Relaxed structures from a DFT study of H on Sb's site in InSb (F-43m)

They can include metastable forms and reference structures, such as a clean host or a free molecule. Learned potentials proposed many of the starting structures, and made any amorphous part.

A periodic cell (HIn64Sb63), relaxed in r2SCAN+rVV10:
128
Lattice="-13.0415 0 13.0415 0 13.0415 13.0415 -13.0415 13.0415 0" pbc="T T T"
In -0.145 3.275 3.212
In -3.261 6.489 3.26
In -6.505 9.735 3.269
In -9.784 12.989 3.266
Sb -4.886 4.854 4.885
Sb -8.14 8.108 4.895
Sb -11.388 11.343 4.9
Sb -14.665 14.585 4.874
In -6.507 6.49 6.527
In -9.765 9.731 6.536
In -3.239 9.76 6.528
In -12.992 12.992 6.519
In -6.518 13.004 6.52
In -16.274 16.292 6.513
In -9.781 16.256 6.499
In -13.029 19.546 6.521
Sb -8.15 4.856 8.148
Sb -14.676 11.397 8.133
Sb -11.421 8.118 8.152
Sb -4.886 8.135 8.152
Sb -8.145 11.377 8.16
Sb -17.93 14.652 8.151
Sb -11.411 14.655 8.156
Sb -14.66 17.921 8.161
In -9.774 6.492 9.771
In -13.048 9.769 9.765
In -6.509 9.76 9.799
In -16.3 13.015 9.781
In -9.775 13.019 9.777
In -3.261 13.036 9.776
In -19.57 16.294 9.806
In -13.035 16.284 9.794
In -6.545 16.282 9.754
In -16.284 19.578 9.795
In -9.794 19.552 9.766
Sb -11.506 4.879 11.342
Sb -14.696 8.147 11.382
Sb -8.158 8.12 11.415
Sb -17.946 11.396 11.405
Sb -11.417 11.395 11.401
Sb -4.874 11.398 11.42
Sb -21.213 14.595 11.419
Sb -14.67 14.648 11.411
Sb -8.148 14.649 11.408
Sb -17.918 17.92 11.419
Sb -11.408 17.922 11.417
Sb -14.645 21.206 11.434
In -9.925 3.187 12.935
In -13.048 6.546 13.016
In -16.311 9.768 13.031
In -9.78 9.775 13.032
In -13.036 13.023 13.043
In -6.507 13.032 13.045
In -16.287 16.283 13.048
In -9.776 16.283 13.035
In -6.548 19.556 13.03
In -19.564 12.997 13.08
In -19.569 19.535 13.051
In -13.02 19.562 13.06
In -16.178 22.932 13.074
In -25.589 13.8 13.46
Sb -14.73 4.879 14.558
Sb -21.284 17.822 14.626
Sb -17.894 21.224 14.639
Sb -14.446 24.687 14.564
Sb -17.926 8.117 14.658
Sb -11.413 8.144 14.663
Sb -21.186 11.355 14.691
Sb -14.678 11.395 14.663
Sb -8.148 11.397 14.666
Sb -17.927 14.654 14.67
Sb -11.41 14.659 14.67
Sb -4.874 14.668 14.664
Sb -14.664 17.923 14.673
Sb -8.159 17.922 14.668
Sb -11.409 21.218 14.673
H -23.898 13.906 15.259
In -16.283 26.007 16.237
In -9.79 6.484 16.271
In -13.044 9.773 16.298
In -16.303 13.019 16.304
In -9.784 13.021 16.296
In -19.591 16.263 16.287
In -13.046 16.283 16.304
In -6.526 16.279 16.283
In -16.317 19.553 16.283
In -9.794 19.56 16.285
In -19.565 22.792 16.293
In -13.084 22.873 16.255
Sb -14.664 8.121 17.92
Sb -17.922 11.377 17.933
Sb -11.415 11.398 17.933
Sb -21.193 14.62 17.924
Sb -14.672 14.649 17.932
Sb -8.157 14.661 17.924
Sb -24.465 17.854 17.868
Sb -17.957 17.913 17.898
Sb -11.411 17.922 17.92
Sb -21.202 21.152 17.915
Sb -14.675 21.196 17.891
Sb -17.931 24.432 17.914
In -6.523 13.028 19.548
In -16.329 16.283 19.531
In -13.049 19.561 19.526
In -16.302 22.798 19.545
In -13.034 13.034 19.576
In -9.799 16.278 19.558
In -19.563 19.536 19.556
In -22.825 22.791 19.552
Sb -14.699 17.932 21.14
Sb -14.661 11.398 21.204
Sb -17.94 14.653 21.181
Sb -11.416 14.668 21.212
Sb -21.217 17.916 21.168
Sb -24.475 21.225 21.228
Sb -17.94 21.183 21.18
Sb -21.196 24.43 21.18
In -13.166 16.243 22.797
In -16.317 19.536 22.8
In -19.575 22.798 22.818
In -22.864 26.008 22.829
In -26.048 22.923 22.933
Sb -17.973 17.93 24.422
Sb -21.224 21.193 24.448
Sb -14.611 14.545 24.506
Sb -24.537 24.661 24.644
In -16.324 16.231 25.955
In -22.86 22.866 26.04

A periodic cell (HIn64Sb63), relaxed in r2SCAN+rVV10:
128
Lattice="-13.0415 0 13.0415 0 13.0415 13.0415 -13.0415 13.0415 0" pbc="T T T"
In -9.79 6.542 3.249
In -13.035 9.836 3.272
Sb -14.572 14.625 4.834
Sb -4.875 4.875 4.869
Sb -8.158 8.177 4.874
Sb -11.405 11.508 4.859
In -3.183 3.257 6.443
In -13.05 6.534 6.518
In -6.509 6.536 6.483
In -9.792 9.831 6.48
In -6.543 13.02 6.514
In -13.035 19.524 6.497
In -16.296 9.791 6.557
In -13.07 12.99 6.584
Sb -8.143 4.897 8.125
Sb -4.89 8.145 8.141
Sb -11.421 8.184 8.13
Sb -17.88 14.663 8.107
Sb -11.395 14.681 8.138
Sb -14.66 17.913 8.148
Sb -14.689 11.387 8.242
Sb -8.165 11.407 8.165
In -6.478 3.273 9.727
In -9.787 6.534 9.744
In -3.323 13.011 9.718
In -16.306 6.517 9.823
In -3.256 6.514 9.765
In -13.043 9.739 9.845
In -19.563 9.797 9.813
In -6.538 9.757 9.778
In -16.325 13.052 9.834
In -9.792 13.051 9.791
In -13.014 16.296 9.783
In -6.493 16.299 9.834
In -9.784 19.615 9.831
Sb -11.481 4.899 11.378
Sb -8.165 8.128 11.419
Sb -11.408 11.409 11.431
Sb -4.913 11.397 11.402
Sb -21.148 14.613 11.369
Sb -14.656 14.681 11.425
Sb -8.15 14.667 11.432
Sb -17.924 17.924 11.41
Sb -11.41 17.946 11.426
Sb -14.671 21.187 11.4
Sb -14.665 8.101 11.486
Sb -17.961 11.424 11.474
In -9.523 3.506 12.789
In -3.265 9.775 13.022
In -19.554 19.555 13.042
In -16.22 3.296 13.095
In -19.564 6.553 13.057
In -16.313 9.768 13.067
In -9.778 9.775 13.057
In -22.813 9.895 13.102
In -19.594 13.027 13.14
In -13.041 13.039 13.061
In -6.505 13.046 13.057
In -16.28 16.314 13.052
In -9.778 16.311 13.051
In -13.027 19.59 13.056
In -13.08 6.441 13.154
H -25.361 14.365 14.047
Sb -14.674 24.463 14.64
Sb -11.4 8.131 14.679
Sb -17.933 8.152 14.718
Sb -14.67 11.404 14.683
Sb -8.14 11.406 14.681
Sb -17.913 14.688 14.684
Sb -11.409 14.677 14.679
Sb -4.854 14.67 14.67
Sb -8.149 17.944 14.677
Sb -14.662 17.955 14.684
Sb -17.931 21.192 14.676
Sb -11.407 21.24 14.676
Sb -14.41 4.611 14.842
Sb -21.427 11.683 14.807
Sb -21.166 17.935 14.76
In -25.516 15.725 16.201
In -16.207 6.415 16.263
In -13.031 9.768 16.299
In -19.668 9.892 16.261
In -16.294 13.042 16.312
In -9.782 13.035 16.302
In -23.257 13.601 16.277
In -13.039 16.308 16.306
In -6.509 16.289 16.278
In -16.288 19.582 16.318
In -19.566 22.811 16.319
In -16.294 26.056 16.316
In -19.525 16.268 16.373
In -22.857 19.557 16.368
Sb -14.659 8.118 17.91
Sb -17.945 11.411 17.918
Sb -11.405 11.401 17.932
Sb -14.672 14.682 17.936
Sb -8.145 14.671 17.92
Sb -24.461 17.841 17.911
Sb -11.415 17.951 17.928
Sb -14.664 21.232 17.94
Sb -21.209 14.683 17.968
Sb -17.919 17.963 17.958
Sb -21.185 21.184 17.96
Sb -17.935 24.442 17.953
In -16.309 9.757 19.526
In -13.049 13.029 19.545
In -9.776 16.309 19.534
In -6.53 13.041 19.566
In -16.301 16.307 19.575
In -22.757 16.368 19.618
In -19.55 19.574 19.61
In -22.823 22.818 19.577
Sb -14.684 11.396 21.164
Sb -17.97 14.682 21.167
Sb -11.412 14.674 21.158
Sb -14.68 17.953 21.198
Sb -24.463 21.187 21.191
Sb -17.922 21.207 21.236
Sb -21.195 24.456 21.208
Sb -21.16 17.978 21.287
In -13.046 9.801 22.827
In -9.831 13.029 22.806
In -13.078 16.254 22.784
Sb -14.771 14.665 24.371
Sb -17.911 17.937 24.518
Sb -21.207 21.261 24.514
Sb -24.498 24.503 24.489
In -13.124 13.144 26.052

A periodic cell (HIn27Sb26, charge +1, atomic moments summing to 0.5 μB), relaxed in r2SCAN+rVV10:
54
Lattice="9.7811 0 -9.7811 0 9.7811 -9.7811 9.7811 9.7811 0" pbc="T T T"
H 10.407 11.278 -18.051
Sb 14.727 14.73 -17.859
Sb 17.911 17.97 -17.918
In 9.939 12.737 -16.593
In 16.247 19.535 -16.264
Sb 8.185 11.403 -14.752
Sb 11.296 14.571 -14.795
Sb 11.344 8.139 -14.679
Sb 17.926 14.711 -14.666
Sb 14.737 11.484 -14.605
Sb 14.595 17.929 -14.649
In 12.973 13.094 -13.078
In 9.752 9.816 -13.03
In 9.843 16.319 -13.019
In 16.267 16.324 -13.048
Sb 11.341 4.928 -11.467
Sb 8.127 8.162 -11.424
Sb 14.669 8.155 -11.411
Sb 4.93 11.396 -11.448
Sb 11.427 11.409 -11.427
Sb 17.921 11.452 -11.403
Sb 8.185 14.682 -11.418
Sb 14.619 14.701 -11.445
Sb 11.347 18.062 -11.305
In 9.735 6.538 -9.768
In 6.546 9.8 -9.758
In 13.049 9.794 -9.776
In 9.803 13.036 -9.8
In 16.266 13.096 -9.817
In 12.989 16.328 -9.814
In 9.759 0.216 -9.599
Sb 8.207 4.81 -8.151
Sb 4.932 8.098 -8.18
Sb 11.418 8.142 -8.178
Sb 8.198 11.405 -8.153
Sb 14.698 11.415 -8.17
Sb 11.419 14.669 -8.167
In 13.06 13.032 -6.556
In 9.758 16.283 -6.579
In 6.591 6.477 -6.494
In 12.971 6.505 -6.485
In 9.806 9.753 -6.527
In 6.588 13.028 -6.531
In 3.533 9.579 -6.254
Sb 4.89 4.882 -4.909
Sb 8.188 8.139 -4.881
Sb 11.415 11.422 -4.925
In 6.586 3.297 -3.308
In 3.283 6.543 -3.286
In 9.759 13.013 -3.309
In 6.568 9.753 -3.229
In 12.983 9.796 -3.241
In 3.515 3.566 -0.233
In 6.559 6.547 -0.025

A periodic cell (HIn27Sb26, charge +2), relaxed in HSE06:
54
Lattice="9.7811 0 -9.7811 0 9.7811 -9.7811 9.7811 9.7811 0" pbc="T T T"
In 12.921 13.011 -19.394
H 11.861 12.111 -18.311
Sb 14.674 14.675 -17.948
Sb 17.9 17.885 -17.874
In 13.116 16.353 -16.318
Sb 17.941 14.694 -14.652
Sb 11.379 8.098 -14.622
Sb 8.136 11.378 -14.636
Sb 14.725 11.506 -14.639
Sb 11.518 14.705 -14.647
Sb 14.688 17.97 -14.64
In 6.545 6.557 -13.036
In 9.81 9.801 -12.998
In 6.475 13.04 -12.984
In 13.039 13.029 -12.964
Sb 17.903 11.5 -11.456
Sb 11.45 4.876 -11.373
Sb 8.151 8.185 -11.402
Sb 14.686 8.16 -11.417
Sb 11.423 11.403 -11.366
Sb 8.168 14.657 -11.42
Sb 14.687 14.708 -11.413
Sb 11.469 17.893 -11.445
Sb 4.817 11.454 -11.315
In 9.821 6.562 -9.822
In 13.041 9.742 -9.77
In 6.532 9.831 -9.788
In 9.758 13.021 -9.775
In 16.232 13.021 -9.766
In 13.007 16.242 -9.749
Sb 8.135 4.913 -8.244
Sb 4.924 8.107 -8.211
Sb 11.415 8.143 -8.133
Sb 8.159 11.404 -8.127
Sb 14.636 11.396 -8.147
Sb 11.408 14.612 -8.142
In 6.565 13.095 -6.552
In 3.258 3.236 -6.491
In 6.536 6.496 -6.51
In 9.793 9.774 -6.517
In 16.274 9.807 -6.525
In 9.814 16.25 -6.533
In 9.536 3.569 -6.257
In 3.606 9.47 -6.181
Sb 4.901 4.867 -4.897
Sb 8.157 8.144 -4.903
Sb 11.402 11.401 -4.881
In 0.057 3.309 -3.275
In 9.773 6.505 -3.281
In 6.535 9.769 -3.272
In 3.287 0.056 -3.249
In 3.308 6.48 -3.228
In 9.445 9.466 -0.333
In 6.517 6.498 -0.037

A periodic cell (HIn27Sb26, charge +1, net moment 1 μB), relaxed in HSE06:
54
Lattice="9.7811 0 -9.7811 0 9.7811 -9.7811 9.7811 9.7811 0" pbc="T T T"
In 10.043 9.878 -19.326
H 11.412 10.457 -17.944
Sb 14.744 14.742 -17.867
Sb 17.997 17.988 -17.901
In 12.799 9.888 -16.547
In 19.534 16.279 -16.274
Sb 14.582 11.329 -14.771
Sb 11.379 8.201 -14.731
Sb 17.916 14.639 -14.659
Sb 14.704 17.956 -14.665
Sb 8.134 11.401 -14.648
Sb 11.494 14.755 -14.594
In 13.049 6.609 -13.095
In 13.09 12.99 -13.056
In 6.53 6.512 -13.044
In 9.812 9.793 -13.02
In 16.311 9.826 -13.041
Sb 11.348 4.957 -11.485
Sb 8.144 8.17 -11.43
Sb 14.679 8.179 -11.415
Sb 4.922 11.392 -11.442
Sb 11.416 11.441 -11.405
Sb 14.704 14.639 -11.431
Sb 8.17 14.711 -11.399
Sb 11.469 17.983 -11.358
Sb 18.039 11.332 -11.316
In 9.792 6.588 -9.778
In 16.362 6.61 -9.783
In 6.552 9.79 -9.761
In 13.053 9.807 -9.791
In 16.328 12.987 -9.816
In 9.799 13.076 -9.773
In 13.087 16.273 -9.81
Sb 8.095 4.958 -8.214
Sb 4.843 8.204 -8.185
Sb 11.417 8.195 -8.156
Sb 8.167 11.437 -8.157
Sb 14.665 11.44 -8.154
Sb 11.416 14.712 -8.153
In 16.293 9.801 -6.552
In 3.255 3.296 -6.534
In 6.476 6.608 -6.512
In 13.047 6.595 -6.527
In 9.78 9.804 -6.519
In 6.511 12.985 -6.489
In 9.511 3.634 -6.219
Sb 4.882 4.926 -4.904
Sb 8.159 8.179 -4.887
Sb 11.418 11.436 -4.908
In 6.528 3.335 -3.259
In 13.029 9.79 -3.295
In 9.75 12.987 -3.254
In 9.79 6.615 -3.199
In 3.557 3.621 -0.293

A periodic cell (HIn27Sb26), relaxed in HSE06:
54
Lattice="9.7811 0 -9.7811 0 9.7811 -9.7811 9.7811 9.7811 0" pbc="T T T"
H 10.973 10.549 -18.401
Sb 17.947 17.892 -17.94
Sb 14.76 14.652 -17.825
In 12.585 10.37 -16.706
In 13.073 16.316 -16.284
In 9.809 6.545 -16.246
In 9.723 13.173 -16.105
Sb 11.469 8.311 -14.804
Sb 14.632 11.223 -14.733
Sb 8.154 11.344 -14.658
Sb 17.971 14.647 -14.652
Sb 11.535 14.652 -14.598
Sb 14.72 17.918 -14.643
In 13.021 6.611 -13.132
In 13.02 19.521 -13.055
In 6.56 6.479 -13.015
In 9.829 9.733 -13.022
In 13.184 12.936 -13.035
In 9.787 16.283 -13.047
Sb 11.412 4.903 -11.435
Sb 8.169 8.132 -11.389
Sb 14.68 8.127 -11.417
Sb 4.925 11.346 -11.431
Sb 17.996 11.342 -11.367
Sb 11.431 11.415 -11.412
Sb 8.161 14.645 -11.417
Sb 14.708 14.648 -11.381
Sb 11.423 17.885 -11.414
In 6.57 3.217 -9.784
In 9.814 6.523 -9.755
In 3.341 6.554 -9.758
In 13.063 9.777 -9.795
In 9.824 13.056 -9.766
In 6.533 16.287 -9.791
In 0.077 9.748 -9.731
In 6.543 9.743 -9.727
Sb 14.682 11.408 -8.153
Sb 11.43 14.716 -8.151
Sb 8.168 4.883 -8.146
Sb 11.448 8.151 -8.14
Sb 4.752 8.336 -8.082
Sb 8.182 11.417 -8.15
In 6.449 6.613 -6.56
In 16.305 9.745 -6.56
In 9.794 9.771 -6.519
In 13.041 13.052 -6.544
In 6.549 12.93 -6.404
Sb 4.881 4.916 -4.92
Sb 8.167 8.126 -4.902
Sb 11.434 11.405 -4.902
In 6.514 3.29 -3.293
In 6.559 9.768 -3.244
In 9.793 12.99 -3.241
In 3.501 3.455 -0.143

A periodic cell (HIn27Sb26, charge -1, net moment 1 μB), relaxed in HSE06:
54
Lattice="9.7811 0 -9.7811 0 9.7811 -9.7811 9.7811 9.7811 0" pbc="T T T"
H 11.084 10.269 -18.343
Sb 14.69 14.661 -17.865
Sb 17.91 17.878 -17.95
In 12.561 10.23 -16.641
In 10.276 12.884 -16.568
In 9.78 6.527 -16.268
In 6.597 9.804 -16.295
In 16.29 12.99 -16.217
In 13.104 16.342 -16.232
Sb 11.412 8.259 -14.755
Sb 8.299 11.499 -14.794
Sb 14.599 11.286 -14.74
Sb 11.477 14.648 -14.669
Sb 17.953 14.647 -14.64
Sb 14.746 17.984 -14.627
In 13.037 6.604 -13.108
In 9.767 9.8 -13.064
In 6.557 6.512 -13.005
In 3.271 9.784 -13.005
In 16.336 9.836 -13.031
In 13.147 13.023 -13.05
Sb 11.415 17.844 -11.475
Sb 11.422 4.941 -11.403
Sb 8.143 8.2 -11.387
Sb 14.686 8.168 -11.426
Sb 11.437 11.422 -11.431
Sb 8.151 14.636 -11.421
Sb 14.735 14.647 -11.365
Sb 18.029 11.366 -11.331
Sb 4.798 11.476 -11.321
In 3.324 6.549 -9.776
In 9.757 6.538 -9.767
In 6.476 9.805 -9.759
In 13.054 9.793 -9.776
In 9.816 13.036 -9.77
In 6.631 3.276 -9.728
In 0.096 9.679 -9.744
In 12.863 3.301 -9.567
Sb 14.714 11.414 -8.152
Sb 11.426 14.701 -8.155
Sb 8.273 4.854 -8.057
Sb 11.448 8.14 -8.137
Sb 4.76 8.312 -8.101
Sb 8.155 11.424 -8.14
In 6.478 6.587 -6.576
In 9.8 9.778 -6.529
In 13.046 13.036 -6.542
Sb 4.883 4.916 -4.923
Sb 8.142 8.158 -4.905
Sb 11.428 11.408 -4.885
In 6.518 3.266 -3.305
In 9.755 6.473 -3.32
In 0.034 3.251 -3.215
In 6.494 6.487 -0.028

A periodic cell (HIn27Sb26, charge -2), relaxed in HSE06:
54
Lattice="9.7811 0 -9.7811 0 9.7811 -9.7811 9.7811 9.7811 0" pbc="T T T"
In 16.32 16.356 -19.474
In 10.285 10.232 -19.353
Sb 14.462 14.598 -18.132
Sb 18.086 18.112 -18.052
H 11.674 10.191 -17.589
In 10.249 13.053 -16.603
In 12.913 9.704 -16.35
In 16.153 13.115 -16.418
In 6.643 9.83 -16.337
In 13.113 16.32 -16.336
In 19.504 16.364 -16.34
Sb 14.547 11.411 -14.797
Sb 8.33 11.534 -14.814
Sb 17.866 14.666 -14.763
Sb 11.407 14.785 -14.672
Sb 14.719 18.015 -14.726
Sb 11.419 8.051 -14.597
In 9.777 9.802 -13.094
In 16.24 9.896 -13.094
In 13.016 13.082 -13.095
In 16.291 16.319 -13.095
In 3.314 9.805 -13.011
In 6.528 13.019 -12.982
In 19.471 13.076 -13.048
In 13.074 6.458 -12.943
Sb 8.091 8.224 -11.452
Sb 11.368 4.838 -11.357
Sb 14.704 8.179 -11.412
Sb 17.984 11.323 -11.404
Sb 11.411 11.429 -11.431
Sb 8.144 14.712 -11.386
Sb 14.693 14.661 -11.444
Sb 11.422 18.006 -11.38
Sb 4.682 11.534 -11.22
In 6.594 3.253 -9.843
In 9.73 6.57 -9.84
In 6.434 9.824 -9.797
In 13.051 9.803 -9.781
In 9.784 13.056 -9.776
In 13.067 16.321 -9.831
In 12.227 2.952 -9.31
Sb 8.224 4.857 -8.156
Sb 11.397 8.166 -8.165
Sb 8.108 11.438 -8.16
Sb 14.709 11.443 -8.166
Sb 11.416 14.711 -8.157
Sb 4.921 8.107 -8.123
In 6.581 6.486 -6.499
In 9.784 9.825 -6.529
In 13.032 13.046 -6.532
Sb 4.911 4.86 -4.869
Sb 8.133 8.204 -4.883
Sb 11.407 11.44 -4.863
In 9.777 6.613 -3.209

A periodic cell (HIn27Sb26, charge -4), relaxed in HSE06:
54
Lattice="9.7811 0 -9.7811 0 9.7811 -9.7811 9.7811 9.7811 0" pbc="T T T"
In 16.298 16.338 -19.485
In 10.254 10.227 -18.927
Sb 14.633 14.615 -17.934
Sb 17.973 17.988 -17.928
In 12.423 10.179 -16.757
In 10.255 12.532 -16.81
In 12.95 16.184 -16.254
In 9.695 6.525 -16.217
In 6.534 9.72 -16.224
In 16.184 12.931 -16.243
Sb 14.456 11.215 -14.803
Sb 8.276 11.453 -14.8
Sb 11.207 14.547 -14.773
Sb 11.411 8.188 -14.698
Sb 14.621 17.847 -14.658
Sb 17.885 14.555 -14.635
In 12.998 13.029 -13.169
In 9.706 9.721 -13.062
In 12.976 6.548 -13.018
In 16.286 9.957 -13.023
In 16.252 16.209 -13.002
In 9.892 16.368 -13.016
In 13.033 19.498 -12.98
In 19.493 12.938 -12.926
Sb 5.033 11.418 -11.549
Sb 11.406 4.833 -11.371
Sb 8.135 8.065 -11.379
Sb 14.677 8.168 -11.41
Sb 11.372 11.397 -11.44
Sb 14.618 14.562 -11.386
Sb 8.164 14.736 -11.404
Sb 11.326 18.066 -11.263
Sb 18.051 11.229 -11.196
In 3.348 12.934 -9.869
In 6.623 3.26 -9.755
In 3.288 6.579 -9.809
In 6.479 9.718 -9.777
In 13.034 9.797 -9.772
In 9.778 13.056 -9.772
In 9.73 6.415 -9.696
H 2.511 11.57 -9.091
Sb 8.124 11.393 -8.15
Sb 11.397 8.127 -8.139
Sb 4.765 8.277 -8.079
Sb 14.696 11.402 -8.114
Sb 11.394 14.72 -8.128
Sb 8.218 4.793 -7.972
In 6.497 6.593 -6.601
In 3.254 3.274 -6.508
In 9.75 9.755 -6.482
Sb 4.889 4.946 -4.891
Sb 11.411 11.397 -4.854
Sb 8.103 8.165 -4.829
In 6.658 3.297 -3.383

A periodic cell (HIn27Sb26, charge -3, net moment 1 μB), relaxed in HSE06:
54
Lattice="9.7811 0 -9.7811 0 9.7811 -9.7811 9.7811 9.7811 0" pbc="T T T"
In 16.292 16.295 -19.484
H 11.833 11.905 -19.074
In 10.273 10.226 -18.935
Sb 17.964 17.975 -17.97
Sb 14.615 14.58 -17.946
In 12.427 10.255 -16.67
In 10.117 12.543 -16.488
In 16.191 12.921 -16.25
In 12.974 16.174 -16.271
In 19.459 16.296 -16.256
In 16.28 19.434 -16.268
Sb 11.378 8.222 -14.758
Sb 14.523 11.193 -14.764
Sb 8.172 11.333 -14.695
Sb 11.301 14.547 -14.694
Sb 17.883 14.56 -14.658
Sb 14.613 17.828 -14.643
In 13.041 6.635 -13.128
In 13.069 12.984 -13.112
In 9.728 9.676 -13.001
In 16.35 9.915 -12.998
In 19.514 12.967 -12.958
In 16.266 16.197 -13.008
In 9.88 16.361 -12.987
In 13.027 19.502 -12.991
Sb 11.427 4.952 -11.517
Sb 4.975 11.414 -11.497
Sb 14.713 8.158 -11.412
Sb 11.392 11.375 -11.425
Sb 14.653 14.569 -11.357
Sb 8.175 14.708 -11.395
Sb 8.104 8.057 -11.347
Sb 11.351 18.06 -11.253
Sb 18.112 11.238 -11.213
In 6.635 3.208 -9.772
In 3.305 6.578 -9.791
In 13.051 9.765 -9.775
In 9.797 13.038 -9.766
In 9.774 6.414 -9.743
In 6.47 9.738 -9.749
Sb 11.41 8.105 -8.144
Sb 8.139 11.391 -8.144
Sb 14.702 11.384 -8.124
Sb 11.404 14.716 -8.136
Sb 8.289 4.729 -8.032
Sb 4.762 8.287 -8.048
In 6.553 6.566 -6.603
In 9.783 9.756 -6.499
In 13.041 13.044 -6.53
Sb 4.917 4.932 -4.931
Sb 11.422 11.403 -4.866
Sb 8.15 8.148 -4.848
In 6.608 3.302 -3.327
In 3.259 3.257 -0.159

A periodic cell (HIn27Sb26, charge +2), relaxed in DD-RSH-CAM:
54
Lattice="9.7811 0 -9.7811 0 9.7811 -9.7811 9.7811 9.7811 0" pbc="T T T"
In 12.911 13.012 -19.378
H 11.831 12.114 -18.267
Sb 14.677 14.676 -17.947
Sb 17.907 17.892 -17.871
In 13.124 16.355 -16.312
Sb 11.519 14.698 -14.659
Sb 17.94 14.697 -14.651
Sb 11.376 8.099 -14.625
Sb 8.144 11.38 -14.645
Sb 14.716 11.509 -14.645
Sb 14.693 17.974 -14.634
In 6.548 6.561 -13.031
In 9.811 9.805 -13.001
In 6.475 13.031 -12.985
In 13.037 13.033 -12.964
Sb 17.907 11.501 -11.452
Sb 11.449 4.876 -11.37
Sb 8.153 8.191 -11.403
Sb 14.685 8.163 -11.417
Sb 11.425 11.402 -11.367
Sb 8.169 14.653 -11.424
Sb 14.686 14.71 -11.414
Sb 11.463 17.896 -11.441
Sb 4.812 11.452 -11.304
In 9.817 6.564 -9.823
In 13.035 9.74 -9.766
In 6.533 9.83 -9.784
In 9.757 13.018 -9.774
In 16.23 13.022 -9.767
In 13.003 16.244 -9.751
Sb 8.144 4.902 -8.245
Sb 4.917 8.11 -8.211
Sb 14.635 11.394 -8.15
Sb 11.416 8.132 -8.13
Sb 8.158 11.403 -8.124
Sb 11.408 14.608 -8.145
In 6.568 13.098 -6.55
In 6.495 0.03 -6.525
In 6.538 6.491 -6.519
In 9.795 9.771 -6.522
In 13.034 13.012 -6.492
In 9.816 16.249 -6.536
In 9.569 3.539 -6.289
In 3.584 9.489 -6.2
Sb 4.903 4.861 -4.902
Sb 8.158 8.14 -4.907
Sb 11.396 11.396 -4.88
In 0.055 3.311 -3.276
In 9.777 6.501 -3.287
In 6.536 9.773 -3.276
In 3.285 0.055 -3.245
In 3.307 6.478 -3.231
In 9.463 9.488 -0.312
In 6.523 6.502 -0.037

A periodic cell (HIn27Sb26, charge +1, net moment 1 μB), relaxed in DD-RSH-CAM:
54
Lattice="9.7811 0 -9.7811 0 9.7811 -9.7811 9.7811 9.7811 0" pbc="T T T"
In 10.06 9.9 -19.311
H 11.415 10.471 -17.94
Sb 14.747 14.739 -17.867
Sb 18.002 17.998 -17.911
In 12.789 9.9 -16.56
In 19.534 16.286 -16.274
Sb 14.576 11.317 -14.777
Sb 11.386 8.209 -14.734
Sb 17.915 14.642 -14.663
Sb 14.706 17.956 -14.669
Sb 8.135 11.403 -14.649
Sb 11.499 14.76 -14.582
In 13.05 6.609 -13.093
In 13.097 12.984 -13.055
In 9.812 9.792 -13.02
In 16.31 9.827 -13.04
In 16.31 16.294 -13.044
Sb 11.345 4.955 -11.49
Sb 8.145 8.169 -11.429
Sb 14.68 8.181 -11.417
Sb 4.919 11.389 -11.442
Sb 11.419 11.443 -11.405
Sb 14.704 14.642 -11.428
Sb 8.171 14.71 -11.397
Sb 11.468 17.991 -11.352
Sb 18.043 11.321 -11.313
In 9.792 6.583 -9.777
In 16.361 6.61 -9.786
In 6.552 9.788 -9.76
In 13.052 9.805 -9.794
In 16.328 12.977 -9.819
In 9.8 13.073 -9.771
In 13.087 16.276 -9.807
Sb 8.086 4.956 -8.216
Sb 4.842 8.21 -8.179
Sb 11.417 8.195 -8.158
Sb 8.169 11.437 -8.155
Sb 14.661 11.441 -8.156
Sb 11.413 14.718 -8.154
In 16.296 9.802 -6.556
In 3.252 3.296 -6.537
In 6.476 6.607 -6.509
In 13.048 6.593 -6.529
In 9.78 9.798 -6.519
In 6.51 12.978 -6.488
In 9.531 3.617 -6.238
Sb 4.878 4.925 -4.905
Sb 8.156 8.181 -4.885
Sb 11.416 11.437 -4.911
In 6.525 3.338 -3.257
In 13.028 9.786 -3.3
In 9.746 12.981 -3.256
In 9.788 6.62 -3.194
In 3.535 3.6 -0.273

A periodic cell (HIn27Sb26), relaxed in DD-RSH-CAM:
54
Lattice="9.7811 0 -9.7811 0 9.7811 -9.7811 9.7811 9.7811 0" pbc="T T T"
H 10.998 10.56 -18.376
Sb 17.952 17.895 -17.941
Sb 14.758 14.646 -17.824
In 12.559 10.402 -16.732
In 13.073 16.314 -16.284
In 9.813 6.55 -16.242
In 9.761 13.141 -16.136
Sb 11.484 8.33 -14.822
Sb 14.614 11.201 -14.751
Sb 8.162 11.348 -14.665
Sb 17.971 14.645 -14.655
Sb 11.534 14.645 -14.6
Sb 14.72 17.918 -14.643
In 13.014 6.615 -13.137
In 13.02 19.522 -13.053
In 6.56 6.478 -13.015
In 9.832 9.731 -13.026
In 13.189 12.929 -13.043
In 9.789 16.283 -13.047
Sb 11.419 4.898 -11.43
Sb 8.17 8.132 -11.387
Sb 14.679 8.126 -11.42
Sb 4.919 11.348 -11.423
Sb 17.999 11.338 -11.363
Sb 11.431 11.417 -11.415
Sb 8.16 14.644 -11.417
Sb 14.706 14.646 -11.381
Sb 11.422 17.887 -11.409
In 6.573 3.219 -9.783
In 9.815 6.519 -9.754
In 3.346 6.559 -9.754
In 13.062 9.778 -9.797
In 9.826 13.057 -9.765
In 6.532 16.286 -9.789
In 6.538 9.742 -9.723
In 0.091 9.76 -9.717
Sb 14.682 11.409 -8.154
Sb 11.431 14.722 -8.151
Sb 8.174 4.877 -8.137
Sb 11.448 8.151 -8.14
Sb 4.734 8.356 -8.067
Sb 8.18 11.419 -8.15
In 6.444 6.617 -6.568
In 16.307 9.746 -6.56
In 9.793 9.772 -6.52
In 13.04 13.053 -6.545
In 6.542 12.922 -6.399
Sb 4.88 4.918 -4.921
Sb 8.165 8.125 -4.904
Sb 11.433 11.406 -4.902
In 6.513 3.286 -3.294
In 6.556 9.771 -3.247
In 9.794 12.99 -3.238
In 3.471 3.425 -0.108
